Relaxed structures: Mg4Pd2GaAl

Films of Mg4Pd2GaAl with (11-20) faces were cut to different thicknesses. Each has the bulk's composition, and bare surfaces. The in-plane lattice was held at the bulk's, and all atoms relaxed.

The (11-20) surface of Mg4Pd2GaAl (P-6m2), 4.4 Å film, relaxed in r2SCAN:
16
Lattice="8.643 0 0 0 7.5918 0 0 0 15.1881" pbc="T T F"
Al 4.321 0.858 6.421
Ga 0 1.683 6.369
Mg 2.762 3.68 6.355
Mg 5.881 3.68 6.355
Mg 1.581 6.43 6.406
Mg 7.061 6.43 6.406
Pd 0 4.076 6.819
Pd 4.321 6.061 6.813
Pd 0 0.28 8.37
Pd 4.321 2.265 8.375
Mg 1.581 2.634 8.782
Mg 7.061 2.634 8.782
Al 4.321 4.654 8.767
Ga 0 5.479 8.82
Mg 2.762 7.476 8.833
Mg 5.881 7.476 8.833

The (11-20) surface of Mg4Pd2GaAl (P-6m2), 4.4 Å film, relaxed in PBEsol:
16
Lattice="8.5805 0 0 0 7.577 0 0 0 15.1881" pbc="T T F"
Al 4.29 0.855 6.411
Ga 0 1.681 6.362
Mg 2.736 3.665 6.35
Mg 5.845 3.665 6.35
Mg 1.571 6.427 6.401
Mg 7.01 6.427 6.401
Pd 0 4.076 6.815
Pd 4.29 6.039 6.809
Pd 0 0.288 8.373
Pd 4.29 2.25 8.379
Mg 1.571 2.638 8.787
Mg 7.01 2.638 8.787
Al 4.29 4.643 8.777
Ga 0 5.469 8.826
Mg 2.736 7.454 8.838
Mg 5.845 7.454 8.838

The (11-20) surface of Mg4Pd2GaAl (P-6m2), 6.6 Å film, relaxed in r2SCAN:
24
Lattice="8.643 0 0 0 7.5918 0 0 0 17.3762" pbc="T T F"
Mg 2.805 3.722 6.314
Mg 5.838 3.722 6.314
Mg 1.518 6.409 6.338
Mg 7.125 6.409 6.338
Al 4.321 1.109 6.525
Ga 0 1.414 6.499
Pd 0 3.919 6.643
Pd 4.321 6.202 6.661
Pd 0 0.115 8.688
Pd 4.321 2.415 8.688
Mg 1.485 2.606 8.688
Mg 7.158 2.606 8.688
Al 4.321 4.887 8.688
Ga 0 5.237 8.688
Mg 2.837 7.507 8.688
Mg 5.805 7.507 8.688
Pd 0 3.919 10.733
Pd 4.321 6.202 10.715
Al 4.321 1.109 10.851
Ga 0 1.414 10.877
Mg 1.518 6.409 11.038
Mg 7.125 6.409 11.038
Mg 2.805 3.722 11.063
Mg 5.838 3.722 11.063

The (11-20) surface of Mg4Pd2GaAl (P-6m2), 6.6 Å film, relaxed in PBEsol:
24
Lattice="8.5805 0 0 0 7.577 0 0 0 17.3762" pbc="T T F"
Mg 2.777 3.711 6.306
Mg 5.804 3.711 6.306
Mg 1.512 6.399 6.33
Mg 7.069 6.399 6.33
Al 4.29 1.095 6.519
Ga 0 1.426 6.494
Pd 0 3.925 6.642
Pd 4.29 6.178 6.661
Pd 0 0.134 8.688
Pd 4.29 2.39 8.688
Mg 1.484 2.612 8.688
Mg 7.096 2.612 8.688
Al 4.29 4.86 8.688
Ga 0 5.244 8.688
Mg 2.804 7.481 8.688
Mg 5.776 7.481 8.688
Pd 0 3.925 10.734
Pd 4.29 6.178 10.715
Al 4.29 1.095 10.857
Ga 0 1.426 10.882
Mg 1.512 6.399 11.046
Mg 7.069 6.399 11.046
Mg 2.777 3.711 11.07
Mg 5.804 3.711 11.07

The (11-20) surface of Mg4Pd2GaAl (P-6m2), 8.8 Å film, relaxed in r2SCAN:
32
Lattice="8.643 0 0 0 7.5918 0 0 0 19.5643" pbc="T T F"
Mg 2.8 3.736 6.31
Mg 5.843 3.736 6.31
Ga 0 1.429 6.424
Mg 1.523 6.422 6.356
Mg 7.12 6.422 6.356
Al 4.321 1.098 6.488
Pd 0 3.91 6.634
Pd 4.321 6.218 6.64
Pd 0 0.059 8.645
Mg 1.464 2.564 8.647
Mg 7.179 2.564 8.647
Pd 4.321 2.456 8.683
Al 4.321 4.966 8.704
Ga 0 5.143 8.743
Mg 2.857 7.536 8.687
Mg 5.786 7.536 8.687
Ga 0 1.347 10.821
Al 4.321 1.17 10.86
Mg 2.857 3.74 10.877
Mg 5.786 3.74 10.877
Pd 0 3.855 10.919
Pd 4.321 6.252 10.881
Mg 1.464 6.36 10.917
Mg 7.179 6.36 10.917
Pd 0 0.114 12.93
Pd 4.321 2.422 12.924
Al 4.321 4.893 13.077
Ga 0 5.225 13.14
Mg 1.523 2.626 13.208
Mg 7.12 2.626 13.208
Mg 2.8 7.532 13.254
Mg 5.843 7.532 13.254

The (11-20) surface of Mg4Pd2GaAl (P-6m2), 8.8 Å film, relaxed in PBEsol:
32
Lattice="8.5805 0 0 0 7.577 0 0 0 19.5643" pbc="T T F"
Mg 2.772 3.727 6.303
Mg 5.808 3.727 6.303
Ga 0 1.438 6.418
Mg 1.517 6.407 6.355
Mg 7.064 6.407 6.355
Al 4.29 1.091 6.482
Pd 0 3.913 6.639
Pd 4.29 6.198 6.642
Pd 0 0.07 8.635
Mg 1.464 2.567 8.645
Mg 7.117 2.567 8.645
Pd 4.29 2.439 8.682
Al 4.29 4.945 8.705
Ga 0 5.14 8.75
Mg 2.825 7.516 8.685
Mg 5.756 7.516 8.685
Ga 0 1.352 10.814
Al 4.29 1.157 10.859
Mg 2.825 3.727 10.88
Mg 5.756 3.727 10.88
Pd 0 3.858 10.929
Pd 4.29 6.228 10.883
Mg 1.464 6.356 10.919
Mg 7.117 6.356 10.919
Pd 0 0.124 12.925
Pd 4.29 2.41 12.922
Al 4.29 4.879 13.082
Ga 0 5.227 13.146
Mg 1.517 2.618 13.209
Mg 7.064 2.618 13.209
Mg 2.772 7.515 13.261
Mg 5.808 7.515 13.261

The (11-20) surface of Mg4Pd2GaAl (P-6m2), 10.9 Å film, relaxed in r2SCAN:
40
Lattice="8.643 0 0 0 7.5918 0 0 0 21.7524" pbc="T T F"
Mg 2.791 3.723 6.349
Mg 5.851 3.723 6.349
Mg 1.531 6.413 6.401
Mg 7.112 6.413 6.401
Al 4.321 1.114 6.497
Ga 0 1.396 6.456
Pd 0 3.874 6.624
Pd 4.321 6.237 6.629
Pd 0 0.045 8.677
Pd 4.321 2.487 8.678
Mg 1.462 2.551 8.688
Mg 7.181 2.551 8.688
Al 4.321 4.993 8.687
Ga 0 5.131 8.699
Mg 2.861 7.571 8.71
Mg 5.782 7.571 8.71
Ga 0 1.274 10.876
Al 4.321 1.269 10.876
Pd 0 3.828 10.876
Mg 2.871 3.786 10.876
Mg 5.772 3.786 10.876
Mg 1.445 6.333 10.876
Pd 4.321 6.299 10.876
Mg 7.198 6.333 10.876
Mg 2.861 7.571 13.043
Mg 5.782 7.571 13.043
Pd 0 0.045 13.075
Pd 4.321 2.487 13.074
Mg 1.462 2.551 13.064
Mg 7.181 2.551 13.064
Al 4.321 4.993 13.065
Ga 0 5.131 13.053
Pd 0 3.874 15.128
Pd 4.321 6.237 15.123
Al 4.321 1.114 15.255
Ga 0 1.396 15.296
Mg 2.791 3.723 15.403
Mg 5.851 3.723 15.403
Mg 1.531 6.413 15.351
Mg 7.112 6.413 15.351

The (11-20) surface of Mg4Pd2GaAl (P-6m2), 10.9 Å film, relaxed in PBEsol:
40
Lattice="8.5805 0 0 0 7.577 0 0 0 21.7524" pbc="T T F"
Mg 2.765 3.716 6.338
Mg 5.815 3.716 6.338
Ga 0 1.397 6.449
Mg 1.523 6.4 6.392
Mg 7.057 6.4 6.392
Al 4.29 1.113 6.492
Pd 0 3.873 6.625
Pd 4.29 6.22 6.631
Pd 0 0.054 8.678
Pd 4.29 2.472 8.681
Mg 1.461 2.553 8.682
Mg 7.119 2.553 8.682
Al 4.29 4.973 8.69
Ga 0 5.129 8.702
Mg 2.828 7.55 8.704
Mg 5.752 7.55 8.704
Ga 0 1.282 10.876
Al 4.29 1.253 10.876
Pd 0 3.825 10.876
Mg 2.838 3.772 10.876
Mg 5.742 3.772 10.876
Mg 1.443 6.325 10.876
Pd 4.29 6.28 10.876
Mg 7.138 6.325 10.876
Mg 2.828 7.55 13.048
Mg 5.752 7.55 13.048
Pd 0 0.054 13.075
Pd 4.29 2.472 13.071
Mg 1.461 2.553 13.071
Mg 7.119 2.553 13.071
Al 4.29 4.973 13.062
Ga 0 5.129 13.051
Pd 0 3.873 15.127
Pd 4.29 6.22 15.121
Al 4.29 1.113 15.261
Ga 0 1.397 15.303
Mg 2.765 3.716 15.414
Mg 5.815 3.716 15.414
Mg 1.523 6.4 15.361
Mg 7.057 6.4 15.361
